Relaxed structures: In3Ga2AlAs6

In In3Ga2AlAs6, one Al atom in 4 was replaced by Er or Pb. All runs used one cell of 48 atoms, in which the atoms and the lattice relaxed.

In3Ga2AlAs6 (Pm), relaxed in PBEsol:
{"group": "Pm", "cell": {"a": 7.203, "b": 4.149, "c": 10.204, "beta": 90.12}, "sites": [["Al", "1a", 0.3328, 0, 0.6606], ["As", "1a", 0.0151, 0, 0.7483], ["As", "1a", 0.3339, 0, 0.4176], ["As", "1a", 0.6649, 0, 0.093], ["As", "1b", 0.1701, 0.5, 0.1009], ["As", "1b", 0.4855, 0.5, 0.7395], ["As", "1b", 0.8329, 0.5, 0.4035], ["Ga", "1a", 0.6637, 0, 0.3336], ["Ga", "1b", 0.169, 0.5, 0.3402], ["In", "1a", 0.0022, 0, 0.0056], ["In", "1b", 0.4971, 0.5, 0.997], ["In", "1b", 0.8328, 0.5, 0.6603]]}

Er substituting for Al in In3Ga2AlAs6 (Pm), 1 in 4, spin-polarized, relaxed in PBEsol:
48
Lattice="-7.2046 8.3797 0.0068 -7.2046 -8.3797 0.0068 7.195 0 10.2581" pbc="T T T"
In -7.195 -4.151 0.018
In -7.195 4.151 0.018
In -3.592 -2.156 0.06
In -7.197 0 0.06
In 0.012 0 0.054
In -3.592 2.156 0.06
As -9.627 0 0.945
As -6.023 -6.249 0.984
As -9.605 -4.134 1.015
As -5.994 -2.087 1.048
As -2.433 0 0.955
As -5.994 2.087 1.048
As -9.605 4.134 1.015
As -6.023 6.249 0.984
Ga -6.012 -6.259 3.427
Ga -9.638 0 3.389
Ga -2.434 0 3.419
Ga -6.012 6.259 3.427
Ga -2.42 -4.212 3.463
Ga -6.001 -2.096 3.501
Ga -6.001 2.096 3.501
Ga -2.42 4.212 3.463
As 2.364 0 4.028
As -1.222 -2.095 4.137
As -1.222 2.095 4.137
As -8.423 -2.077 4.182
As -8.423 2.077 4.182
As -4.813 -4.193 4.29
As -4.818 0 4.285
As -4.813 4.193 4.29
In -1.161 -6.238 6.808
Al -4.787 -4.128 6.789
In -1.255 -2.079 6.769
Al -4.84 0 6.777
Er 2.565 0 6.768
In -1.255 2.079 6.769
Al -4.787 4.128 6.789
In -1.161 6.238 6.808
As -3.749 -2.051 7.598
As -3.749 2.051 7.598
As -3.596 -6.03 7.725
As 0.122 -4.131 7.652
As -7.13 0 7.692
As -0.009 0 7.714
As 0.122 4.131 7.652
As -3.596 6.03 7.725
In -3.642 -2.091 10.235
In -3.642 2.091 10.235

Pb substituting for Al in In3Ga2AlAs6 (Pm), 1 in 4, relaxed in PBEsol:
48
Lattice="-7.2496 8.378 0.0128 -7.2496 -8.378 0.0128 7.2314 0 10.2139" pbc="T T T"
In -7.237 -4.177 0.062
In -3.63 -2.118 0.056
In -7.243 0 0.134
In 0.022 0 0.069
In -3.63 2.118 0.056
In -7.237 4.177 0.062
As -6.033 -6.268 1.01
As -9.669 -4.163 0.987
As -6.025 -2.099 1.045
As -9.699 0 0.954
As -2.427 0 0.952
As -6.025 2.099 1.045
As -9.669 4.163 0.987
As -6.033 6.268 1.01
Ga -2.437 -4.203 3.434
Ga -9.654 0 3.406
Ga -2.45 0 3.417
Ga -2.437 4.203 3.434
Ga -6.058 -6.237 3.456
Ga -6.027 -2.09 3.499
Ga -6.027 2.09 3.499
Ga -6.058 6.237 3.456
As 2.403 0 4.007
As -8.461 -2.089 4.142
As -1.229 -2.095 4.113
As -8.461 2.089 4.142
As -1.229 2.095 4.113
As -4.834 -4.186 4.266
As -4.838 0 4.269
As -4.834 4.186 4.266
In -1.28 -2.132 6.735
Pb 2.409 0 6.742
In -1.28 2.132 6.735
In -1.15 -6.268 6.753
Al -4.855 -4.147 6.753
Al -4.855 0 6.76
Al -4.855 4.147 6.753
In -1.15 6.268 6.753
As 0.11 -4.156 7.644
As -3.774 -2.081 7.575
As -3.774 2.081 7.575
As 0.11 4.156 7.644
As -3.617 -6.089 7.655
As -7.149 0 7.673
As -0.125 0 7.722
As -3.617 6.089 7.655
In -3.666 -2.1 10.211
In -3.666 2.1 10.211

Pb substituting for Al in In3Ga2AlAs6 (Pm), 1 in 4, relaxed in r2SCAN:
48
Lattice="-7.2683 8.4005 0.0074 -7.2683 -8.4005 0.0074 7.2578 0 10.2518" pbc="T T T"
In -7.255 -4.184 0.054
In -3.636 -2.129 0.057
In -7.26 0 0.129
In 0.021 0 0.067
In -3.636 2.129 0.057
In -7.255 4.184 0.054
As -6.052 -6.282 1.005
As -9.693 -4.17 0.985
As -6.038 -2.103 1.045
As -9.722 0 0.95
As -2.434 0 0.951
As -6.038 2.103 1.045
As -9.693 4.17 0.985
As -6.052 6.282 1.005
Ga -2.44 -4.216 3.44
Ga -9.681 0 3.403
Ga -2.452 0 3.421
Ga -2.44 4.216 3.44
Ga -6.07 -6.256 3.453
Ga -6.041 -2.097 3.501
Ga -6.041 2.097 3.501
Ga -6.07 6.256 3.453
As 2.41 0 4.024
As -1.229 -2.102 4.127
As -1.229 2.102 4.127
As -8.482 -2.093 4.153
As -8.482 2.093 4.153
As -4.845 -4.199 4.283
As -4.849 0 4.284
As -4.845 4.199 4.283
In -1.149 -6.28 6.776
Al -4.859 -4.153 6.774
In -1.277 -2.135 6.757
Al -4.866 0 6.778
Pb 2.428 0 6.772
In -1.277 2.135 6.757
Al -4.859 4.153 6.774
In -1.149 6.28 6.776
As -3.781 -2.082 7.592
As -3.781 2.082 7.592
As -3.62 -6.089 7.681
As 0.121 -4.165 7.664
As -7.164 0 7.687
As -0.12 0 7.749
As 0.121 4.165 7.664
As -3.62 6.089 7.681
In -3.669 -2.103 10.241
In -3.669 2.103 10.241
